Relaxed structures: CoPtNi2

In CoPtNi2, one Co atom in 8 was replaced by Fe or Cu. All runs used one cell of 32 atoms, in which the atoms and the lattice relaxed.

CoPtNi2 (I4/mmm), spin-polarized, relaxed in r2SCAN:
{"group": "I4/mmm", "cell": {"a": 3.617, "c": 7.31}, "sites": [["Co", "2a", 0, 0, 0], ["Ni", "4d", 0, 0.5, 0.25], ["Pt", "2b", 0, 0, 0.5]]}

CoPtNi2 (I4/mmm), spin-polarized, relaxed in r2SCAN+rVV10:
{"group": "I4/mmm", "cell": {"a": 3.604, "c": 7.284}, "sites": [["Co", "2a", 0, 0, 0], ["Ni", "4d", 0, 0.5, 0.25], ["Pt", "2b", 0, 0, 0.5]]}

Fe substituting for Co in CoPtNi2 (I4/mmm), 1 in 8, spin-polarized, relaxed in r2SCAN:
{"group": "P4/mmm", "cell": {"a": 7.257, "c": 7.294}, "sites": [["Co", "1c", 0.5, 0.5, 0], ["Co", "2f", 0, 0.5, 0], ["Co", "4k", 0.2499, 0.2499, 0.5], ["Fe", "1a", 0, 0, 0], ["Ni", "8s", 0, 0.2516, 0.2505], ["Ni", "8t", 0.2491, 0.5, 0.25], ["Pt", "1b", 0, 0, 0.5], ["Pt", "1d", 0.5, 0.5, 0.5], ["Pt", "2e", 0, 0.5, 0.5], ["Pt", "4j", 0.2499, 0.2499, 0]]}

Fe substituting for Co in CoPtNi2 (I4/mmm), 1 in 8, spin-polarized, relaxed in PBEsol:
{"group": "P4/mmm", "cell": {"a": 7.214, "c": 7.208}, "sites": [["Co", "1c", 0.5, 0.5, 0], ["Co", "2f", 0, 0.5, 0], ["Co", "4k", 0.2499, 0.2499, 0.5], ["Fe", "1a", 0, 0, 0], ["Ni", "8s", 0, 0.2507, 0.2502], ["Ni", "8t", 0.25, 0.5, 0.2502], ["Pt", "1b", 0, 0, 0.5], ["Pt", "1d", 0.5, 0.5, 0.5], ["Pt", "2e", 0, 0.5, 0.5], ["Pt", "4j", 0.2505, 0.2505, 0]]}

Fe substituting for Co in CoPtNi2 (I4/mmm), 1 in 8, spin-polarized, relaxed in r2SCAN+rVV10:
{"group": "P4/mmm", "cell": {"a": 7.23, "c": 7.267}, "sites": [["Co", "1c", 0.5, 0.5, 0], ["Co", "2f", 0, 0.5, 0], ["Co", "4k", 0.2499, 0.2499, 0.5], ["Fe", "1a", 0, 0, 0], ["Ni", "8s", 0, 0.2516, 0.2504], ["Ni", "8t", 0.2491, 0.5, 0.25], ["Pt", "1b", 0, 0, 0.5], ["Pt", "1d", 0.5, 0.5, 0.5], ["Pt", "2e", 0, 0.5, 0.5], ["Pt", "4j", 0.25, 0.25, 0]]}

Fe substituting for Co in CoPtNi2 (I4/mmm), 1 in 8, spin-polarized, relaxed in HISS:
{"group": "P4/mmm", "cell": {"a": 7.392, "c": 7.691}, "sites": [["Co", "1c", 0.5, 0.5, 0], ["Co", "2f", 0, 0.5, 0], ["Co", "4k", 0.2516, 0.2516, 0.5], ["Fe", "1a", 0, 0, 0], ["Ni", "8s", 0, 0.2565, 0.2499], ["Ni", "8t", 0.2497, 0.5, 0.2487], ["Pt", "1b", 0, 0, 0.5], ["Pt", "1d", 0.5, 0.5, 0.5], ["Pt", "2e", 0, 0.5, 0.5], ["Pt", "4j", 0.2485, 0.2485, 0]]}

Fe substituting for Co in CoPtNi2 (I4/mmm), 1 in 8, spin-polarized, relaxed in HSE06:
{"group": "P4/mmm", "cell": {"a": 7.363, "c": 7.602}, "sites": [["Co", "1c", 0.5, 0.5, 0], ["Co", "2f", 0, 0.5, 0], ["Co", "4k", 0.2498, 0.2498, 0.5], ["Fe", "1a", 0, 0, 0], ["Ni", "8s", 0, 0.256, 0.246], ["Ni", "8t", 0.2494, 0.5, 0.2499], ["Pt", "1b", 0, 0, 0.5], ["Pt", "1d", 0.5, 0.5, 0.5], ["Pt", "2e", 0, 0.5, 0.5], ["Pt", "4j", 0.2483, 0.2483, 0]]}

Cu substituting for Co in CoPtNi2 (I4/mmm), 1 in 8, spin-polarized, relaxed in r2SCAN:
{"group": "P4/mmm", "cell": {"a": 7.266, "c": 7.259}, "sites": [["Co", "1c", 0.5, 0.5, 0], ["Co", "2f", 0, 0.5, 0], ["Co", "4k", 0.25, 0.25, 0.5], ["Cu", "1a", 0, 0, 0], ["Ni", "8s", 0, 0.2525, 0.2514], ["Ni", "8t", 0.25, 0.5, 0.2502], ["Pt", "1b", 0, 0, 0.5], ["Pt", "1d", 0.5, 0.5, 0.5], ["Pt", "2e", 0, 0.5, 0.5], ["Pt", "4j", 0.251, 0.251, 0]]}

Cu substituting for Co in CoPtNi2 (I4/mmm), 1 in 8, spin-polarized, relaxed in PBEsol:
{"group": "P4/mmm", "cell": {"a": 7.214, "c": 7.204}, "sites": [["Co", "1c", 0.5, 0.5, 0], ["Co", "2f", 0, 0.5, 0], ["Co", "4k", 0.25, 0.25, 0.5], ["Cu", "1a", 0, 0, 0], ["Ni", "8s", 0, 0.2526, 0.2518], ["Ni", "8t", 0.2496, 0.5, 0.2507], ["Pt", "1b", 0, 0, 0.5], ["Pt", "1d", 0.5, 0.5, 0.5], ["Pt", "2e", 0, 0.5, 0.5], ["Pt", "4j", 0.2511, 0.2511, 0]]}

Cu substituting for Co in CoPtNi2 (I4/mmm), 1 in 8, spin-polarized, relaxed in r2SCAN+rVV10:
{"group": "P4/mmm", "cell": {"a": 7.237, "c": 7.236}, "sites": [["Co", "1c", 0.5, 0.5, 0], ["Co", "2f", 0, 0.5, 0], ["Co", "4k", 0.25, 0.25, 0.5], ["Cu", "1a", 0, 0, 0], ["Ni", "8s", 0, 0.2524, 0.2514], ["Ni", "8t", 0.2499, 0.5, 0.2502], ["Pt", "1b", 0, 0, 0.5], ["Pt", "1d", 0.5, 0.5, 0.5], ["Pt", "2e", 0, 0.5, 0.5], ["Pt", "4j", 0.251, 0.251, 0]]}
